LaN2 (I4/mmm)

The starting structure is a calculated one from the Alexandria database (agm002223114).

Our DFT code relaxed the cell in r2SCAN, with our DFT code's soft PAW datasets, plane waves to 500 eV, Gaussian smearing of 0.1 eV. A copy was also relaxed with the hybrid HSE06 (our DFT code).

Computing times, on virtual CPUs of a shared Intel Xeon server
Method | k-points | One run
r2SCAN (our DFT code) | 15×15×15 | 54 s on 1 CPU
r2SCAN (VASP) | 15×15×15 | not given
OFR2 (VASP) | 15×15×15 | not given
r2SCAN+D4 (our DFT code) | 15×15×15 | 96 s on 1 CPU
HSE06 (our DFT code) | 12×12×12 | 59 s on 4 CPUs
RPA@r2SCAN (VASP) | n/a | not given
One run is the wall time to compute the 3-atom cell from scratch, at fixed geometry with those k-points, plus any analysis of its bands, orbitals and charges, which differs between methods. The RPA's time for a cell covers about twenty starts of its program, on the primitive cell and several k-meshes, which count as one run.

The plasma energy is the unscreened one, from the bands' slopes on the Fermi surface, which was sampled on a fine grid of its own, and not on the k-mesh. It is not the plasmon's energy, which is shifted by transitions between bands. Among metals that have been measured, Drude fits to optical data mostly come within 10% of such values for simple and noble metals. They are up to about 40% lower for transition metals and their compounds, and lower still for strongly correlated ones. The mean over directions is a root mean square. The product ρλ of resistivity and mean free path follows from the Fermi surface alone, which was sampled on a fine grid of its own, and not on the k-mesh. It assumes one mean free path λ for all electrons, and gives neither ρ nor λ by itself. The smaller it is, the less resistivity a thin film's or wire's surfaces add. As a guide to real films it is rough: among metals that have been measured, fits to resistivity against thickness match it for some, and are larger for most, at times tenfold. The mean over directions is a harmonic one, and can be far from the value in any one direction: here the values in the basal plane and along c differ by a factor of up to 2.1. HSE06 tends to make a metal's bands too wide and its moments too large, so a GGA is often nearer to measurement.

Formation energy (eV/atom): r2SCAN gives −0.994, HSE06 gives −0.740
Volume per atom (Å³): r2SCAN gives 14.46, HSE06 gives 14.26
Drude plasma energy (mean over directions), in eV: r2SCAN gives 5.54
Resistivity times mean free path, ρλ (mean over directions), in 10⁻¹⁶ Ω m²: r2SCAN gives 9.2

It has no band gap in r2SCAN, and the states at the Fermi level are mainly N p. It has none in HSE06 either. Local-orbital PBEsol in the program SIESTA disagrees on the formation energy, giving −1.277 eV/atom. LDA in the program VASP disagrees on the formation energy, giving −1.262 eV/atom.

At 0 K, PBEsol in our DFT code finds it unstable against strain, though local-orbital PBEsol in the program SIESTA finds no imaginary vibration at the zone centre. The RPA's numerical error is about 5 meV per atom in a crystal with a clear gap and 15 in one without, or at times three times that, so it doesn't resolve smaller differences. In RPA@r2SCAN (VASP), at the r2SCAN geometry, this crystal's formation energy from the elements is −0.676 eV/atom.

data_LaN2
_symmetry_space_group_name_H-M 'I4/mmm'
_symmetry_Int_Tables_number 139
_cell_length_a 3.73
_cell_length_b 3.73
_cell_length_c 6.237
_cell_angle_alpha 90
_cell_angle_beta 90
_cell_angle_gamma 90
loop_
_atom_site_label
_atom_site_fract_x
_atom_site_fract_y
_atom_site_fract_z
N1 0 0 0.3951
La1 0 0 0